Computed properties of Mo2CoGe (F-43m)

This crystal was derived from Fe2CoGe (F-43m) by replacing Fe by Mo.

How was it computed?
The geometry is from PBEsol (GPAW, 650 eV cutoff) under symmetry constraints. Single-point runs followed with TASK (VASP). Values from the machine-learned potential SevenNet-0 and r2SCAN (VASP) follow a separate relaxation.

Computing times, on virtual CPUs of a shared Intel Xeon server
Method | k-points | One run
PBEsol (GPAW) | 11×11×11 | 2.5 min on 4 CPUs
r2SCAN (VASP) | 11×11×11 | not given
TASK (VASP) | 11×11×11 | not given
RPA@PBEsol (VASP) | n/a | not given
SevenNet-0 | n/a | under 1 s on 1 CPU
PBEsol+DMFT (w2dynamics) | 18×18×18 | not given
One run is the wall time to compute the 4-atom cell from scratch, at fixed geometry with those k-points, plus any analysis of its bands, orbitals and charges, which differs between methods. The RPA's time for a cell covers about twenty starts of its program, on the primitive cell and several k-meshes, which count as one run. DMFT's k-points and times are for primitive cells, which can have fewer atoms, and one run covers its bands and all the iterations of its loop.

The Fermi velocity is from interpolated bands, which at times puts it 10 to 20% too low. TASK is a meta-GGA for band gaps, whose exchange depends strongly on the kinetic energy density, with LDA correlation. The density of states is a broadened average over interpolated bands, and can be 20% or more from the value at the Fermi level itself. The spins were started parallel, and another order may lie lower.

Where are the atoms?
The crystal is cubic (F-43m). Its primitive cell in POSCAR format:
Mo2CoGe
1.0
0 3.0166 3.0166
3.0166 0 3.0166
3.0166 3.0166 0
Mo Co Ge
2 1 1
Direct
0 0 0
0.75 0.75 0.75
0.5 0.5 0.5
0.25 0.25 0.25

What does the calculation predict?
Property | PBEsol | SevenNet-0 | r2SCAN | TASK
Formation energy (eV/atom) | 0.088 | −0.054 | 0.137 | n/a
Spin moment per atom (μB) | 0.21 | n/a | 0.28 | 0.43
Volume per atom (Å³) | 13.73 | 14.49 | 14.14 | n/a
Density of states at E_F (states/eV per atom) | 0.76 | n/a | 0.60 | 0.67
Mean Fermi velocity (10⁵ m/s) | 2.7 | n/a | 3.4 | 3.6

It has no band gap in PBEsol, and the states at the Fermi level are mainly Mo d and Co d. Dynamical mean-field theory (PBEsol+DMFT in w2dynamics; U = 7.3 eV and J = 0.88 eV on Co d; U = 3.2 eV and J = 0.53 eV on Mo d) describes the paramagnet at 600 K. Such results depend on U and J. The paramagnet is a Fermi liquid. It has a mass enhancement of 1.6 and no large unscreened d moment.

What is known of its stability?
At 0 K, SevenNet-0 finds it unstable, with imaginary vibration at the zone centre (down to 45i cm⁻¹). In PBEsol it is unstable against its elements. The RPA's numerical error is about 5 meV per atom in a crystal with a clear gap and 15 in one without (40 in a magnetic metal), or at times three times that, so it doesn't resolve smaller differences. Its formation energies count from magnetic elements whose own energies can be 0.1 to 0.2 eV per atom off. In RPA@PBEsol (VASP), at the PBEsol geometry and so with some strain energy, this crystal's formation energy from the elements is 0.128 eV/atom.